Monoclinic Ta3NbAs4O20 from first principles

This crystal was built from TaAsO5 (Pnma) by replacing 25% of the Ta by Nb in an ordered pattern.

VASP relaxed the cell in PBE, with PBE PAW potentials (O, As, Nb_sv, Ta_pv), a 520 eV cutoff, Gaussian smearing of 0.02 eV. That geometry also served for the hybrid HSE06@PBE (GPAW).

Computing times, on virtual CPUs of a shared server
Method | k-points | One run
PBE (VASP) | 4×3×2 | not given
HSE06@PBE (GPAW) | 2×2×1 | 2.8 min on 8 CPUs
One run is the wall time to compute the 28-atom cell from scratch, at fixed geometry with those k-points, plus any analysis of its bands, orbitals and charges, which differs between methods.

The crystal is monoclinic (Pm). Its primitive cell in extended XYZ format, in Å:
28
Lattice="0 0 -5.5681 -0.0015 6.9494 0 11.7961 -0.0026 0" pbc="T T T"
O 2.407 0.118 -1.392
O 9.392 6.827 -4.176
O 3.486 3.605 -4.176
O 8.301 3.362 -1.392
O 1.446 2.413 -2.765
O 10.345 4.541 -2.795
O 4.453 5.89 -2.8
O 10.345 4.541 -5.557
O 7.354 1.062 -2.768
O 1.446 2.413 -0.019
O 7.354 1.062 -0.016
O 4.453 5.89 -5.552
O 4.887 1.31 -1.392
O 6.913 5.637 -4.176
O 1.004 4.784 -4.176
O 10.778 2.158 -1.392
O 0.003 0.003 -0.003
O 5.897 3.473 -5.568
O 0.003 0.003 -2.781
O 5.897 3.473 -2.785
As 9.98 3.661 -1.392
As 1.81 3.274 -4.176
As 7.714 0.193 -4.176
As 4.083 6.754 -1.392
Nb 0.69 1.097 -1.392
Ta 11.097 5.821 -4.176
Ta 5.2 4.588 -4.176
Ta 6.591 2.359 -1.392

Property | Method and value
Band gap (eV) | PBE gives 2.74, HSE06@PBE gives 4.65
Formation energy (eV/atom) | PBE gives −2.019
Volume per atom (Å³) | PBE gives 16.30

In PBE the gap is nearly direct; the valence edge is mainly O p; the conduction edge is mainly Nb d and Ta d.

At 0 K, the machine-learned potential SevenNet-0+D3(BJ) finds it unstable, with imaginary vibration at the zone centre (down to 67i cm⁻¹).